Relaxed structures: Sr3Fe2CoO9

In Sr3Fe2CoO9, one Sr atom in 9 (site 1 of 2) was replaced by La or Ta. All runs used one cell of 45 atoms, in which the atoms and the lattice relaxed.

Sr3Fe2CoO9 (P-3m1), spin-polarized, relaxed in r2SCAN:
{"group": "P-3m1", "cell": {"a": 5.385, "c": 6.604}, "sites": [["Co", "1b", 0, 0, 0.5], ["Fe", "2d", "1/3", "2/3", 0.8302], ["O", "3e", 0, 0.5, 0], ["O", "6i", 0.1681, 0.3362, 0.6684], ["Sr", "1a", 0, 0, 0], ["Sr", "2d", "1/3", "2/3", 0.3326]]}

Sr3Fe2CoO9 (P-3m1), spin-polarized, relaxed in PBEsol:
{"group": "P-3m1", "cell": {"a": 5.343, "c": 6.545}, "sites": [["Co", "1b", 0, 0, 0.5], ["Fe", "2d", "1/3", "2/3", 0.1706], ["O", "3e", 0, 0.5, 0], ["O", "6i", 0.1685, 0.337, 0.3312], ["Sr", "1a", 0, 0, 0], ["Sr", "2d", "1/3", "2/3", 0.6688]]}

Sr3Fe2CoO9 (P-3m1), spin-polarized, relaxed in r2SCAN+rVV10:
{"group": "P-3m1", "cell": {"a": 5.368, "c": 6.581}, "sites": [["Co", "1b", 0, 0, 0.5], ["Fe", "2d", "1/3", "2/3", 0.1697], ["O", "3e", 0, 0.5, 0], ["O", "6i", 0.1679, 0.3359, 0.3318], ["Sr", "1a", 0, 0, 0], ["Sr", "2d", "1/3", "2/3", 0.6671]]}

Sr3Fe2CoO9 (P-3m1), spin-polarized, relaxed in HSE06 (doubtful: the cells may be in different spin or electronic states, so their differences needn't come from the stated change):
{"group": "P-3m1", "cell": {"a": 5.389, "c": 6.612}, "sites": [["Co", "1b", 0, 0, 0.5], ["Fe", "2d", "1/3", "2/3", 0.171], ["O", "3e", 0, 0.5, 0], ["O", "6i", 0.1665, 0.3331, 0.3326], ["Sr", "1a", 0, 0, 0], ["Sr", "2d", "1/3", "2/3", 0.6651]]}

La substituting for Sr (site 1 of 2) in Sr3Fe2CoO9 (P-3m1), 1 in 9, spin-polarized, relaxed in r2SCAN:
{"group": "R-3", "cell": {"a": 9.344, "c": 19.832}, "sites": [["Co", "3b", 0, 0, 0.5], ["Co", "6c", 0, 0, 0.1671], ["Fe", "18f", 0, 0.6653, 0.943], ["La", "3a", 0, 0, 0], ["O", "9e", 0, 0.5, 0], ["O", "18f", 0.0006, 0.1647, 0.109], ["O", "18f", 0.0007, 0.8322, 0.5559], ["O", "18f", 0.0012, 0.1685, 0.7774], ["O", "18f", 0.0044, 0.5028, 0.6667], ["Sr", "6c", 0, 0, 0.3336], ["Sr", "18f", 0.0002, 0.3327, 0.222]]}

La substituting for Sr (site 1 of 2) in Sr3Fe2CoO9 (P-3m1), 1 in 9, spin-polarized, relaxed in PBEsol:
{"group": "R-3", "cell": {"a": 9.259, "c": 19.659}, "sites": [["Co", "3b", 0, 0, 0.5], ["Co", "6c", 0, 0, 0.1677], ["Fe", "18f", 0, 0.3348, 0.0572], ["La", "3a", 0, 0, 0], ["O", "9e", 0, 0.5, 0], ["O", "18f", 0.0006, 0.1654, 0.1088], ["O", "18f", 0.0014, 0.1694, 0.7773], ["O", "18f", 0.0015, 0.8323, 0.5563], ["O", "18f", 0.0052, 0.5028, 0.6666], ["Sr", "6c", 0, 0, 0.3336], ["Sr", "18f", 0, 0.6666, 0.1108]]}

La substituting for Sr (site 1 of 2) in Sr3Fe2CoO9 (P-3m1), 1 in 9, spin-polarized, relaxed in r2SCAN+rVV10:
{"group": "R-3", "cell": {"a": 9.311, "c": 19.761}, "sites": [["Co", "3b", 0, 0, 0.5], ["Co", "6c", 0, 0, 0.1672], ["Fe", "18f", 0.0002, 0.335, 0.057], ["La", "3a", 0, 0, 0], ["O", "9e", 0, 0.5, 0], ["O", "18f", 0.0004, 0.1646, 0.1091], ["O", "18f", 0.001, 0.1682, 0.7774], ["O", "18f", 0.0012, 0.8328, 0.5559], ["O", "18f", 0.0044, 0.5026, 0.6667], ["Sr", "6c", 0, 0, 0.3335], ["Sr", "18f", 0.0002, 0.3327, 0.2219]]}

La substituting for Sr (site 1 of 2) in Sr3Fe2CoO9 (P-3m1), 1 in 9, spin-polarized, relaxed in HSE06 (doubtful: the cells may be in different spin or electronic states, so their differences needn't come from the stated change):
{"group": "R-3", "cell": {"a": 9.411, "c": 19.873}, "sites": [["Co", "3b", 0, 0, 0.5], ["Co", "6c", 0, 0, 0.1673], ["Fe", "18f", 0.0004, 0.3344, 0.0563], ["La", "3a", 0, 0, 0], ["O", "9e", 0, 0.5, 0], ["O", "18f", 0.0008, 0.1651, 0.1087], ["O", "18f", 0.0013, 0.832, 0.5561], ["O", "18f", 0.0014, 0.1688, 0.778], ["O", "18f", 0.0053, 0.5036, 0.6663], ["Sr", "6c", 0, 0, 0.3334], ["Sr", "18f", 0.0001, 0.3344, 0.8882]]}

Ta substituting for Sr (site 1 of 2) in Sr3Fe2CoO9 (P-3m1), 1 in 9, spin-polarized, relaxed in r2SCAN:
{"group": "R-3", "cell": {"a": 9.271, "c": 19.636}, "sites": [["Co", "3b", 0, 0, 0.5], ["Co", "6c", 0, 0, 0.1637], ["Fe", "18f", 0, 0.3344, 0.058], ["O", "9e", 0, 0.5, 0], ["O", "18f", 0.0065, 0.15, 0.0978], ["O", "18f", 0.0086, 0.1743, 0.7809], ["O", "18f", 0.0101, 0.8372, 0.5561], ["O", "18f", 0.0216, 0.5102, 0.6652], ["Sr", "6c", 0, 0, 0.3321], ["Sr", "18f", 0.0001, 0.666, 0.7768], ["Ta", "3a", 0, 0, 0]]}

Ta substituting for Sr (site 1 of 2) in Sr3Fe2CoO9 (P-3m1), 1 in 9, spin-polarized, relaxed in PBEsol:
{"group": "R-3", "cell": {"a": 9.199, "c": 19.531}, "sites": [["Co", "3b", 0, 0, 0.5], ["Co", "6c", 0, 0, 0.1662], ["Fe", "18f", 0.0002, 0.6656, 0.9424], ["O", "9e", 0, 0.5, 0], ["O", "18f", 0.0041, 0.1502, 0.0986], ["O", "18f", 0.0075, 0.1742, 0.7796], ["O", "18f", 0.0093, 0.8351, 0.5568], ["O", "18f", 0.0251, 0.5116, 0.6655], ["Sr", "6c", 0, 0, 0.3328], ["Sr", "18f", 0.0012, 0.67, 0.1093], ["Ta", "3a", 0, 0, 0]]}

Ta substituting for Sr (site 1 of 2) in Sr3Fe2CoO9 (P-3m1), 1 in 9, spin-polarized, relaxed in r2SCAN+rVV10:
{"group": "R-3", "cell": {"a": 9.242, "c": 19.586}, "sites": [["Co", "3b", 0, 0, 0.5], ["Co", "6c", 0, 0, 0.1639], ["Fe", "18f", 0.0003, 0.3345, 0.058], ["O", "9e", 0, 0.5, 0], ["O", "18f", 0.0057, 0.1499, 0.0981], ["O", "18f", 0.0083, 0.1738, 0.7808], ["O", "18f", 0.0099, 0.8372, 0.5561], ["O", "18f", 0.0218, 0.5104, 0.6653], ["Sr", "6c", 0, 0, 0.3322], ["Sr", "18f", 0.0001, 0.6662, 0.777], ["Ta", "3a", 0, 0, 0]]}

Ta substituting for Sr (site 1 of 2) in Sr3Fe2CoO9 (P-3m1), 1 in 9, spin-polarized, relaxed in HSE06 (doubtful: the cells may be in different spin or electronic states, so their differences needn't come from the stated change):
{"group": "R-3", "cell": {"a": 9.284, "c": 19.712}, "sites": [["Co", "3b", 0, 0, 0.5], ["Co", "6c", 0, 0, 0.1597], ["Fe", "18f", 0, 0.6677, 0.2742], ["O", "9e", 0, 0.5, 0], ["O", "18f", 0.0116, 0.1757, 0.7852], ["O", "18f", 0.0125, 0.838, 0.557], ["O", "18f", 0.0174, 0.5146, 0.6598], ["O", "18f", 0.0269, 0.1576, 0.0926], ["Sr", "6c", 0, 0, 0.3303], ["Sr", "18f", 0.0002, 0.3395, 0.8899], ["Ta", "3a", 0, 0, 0]]}
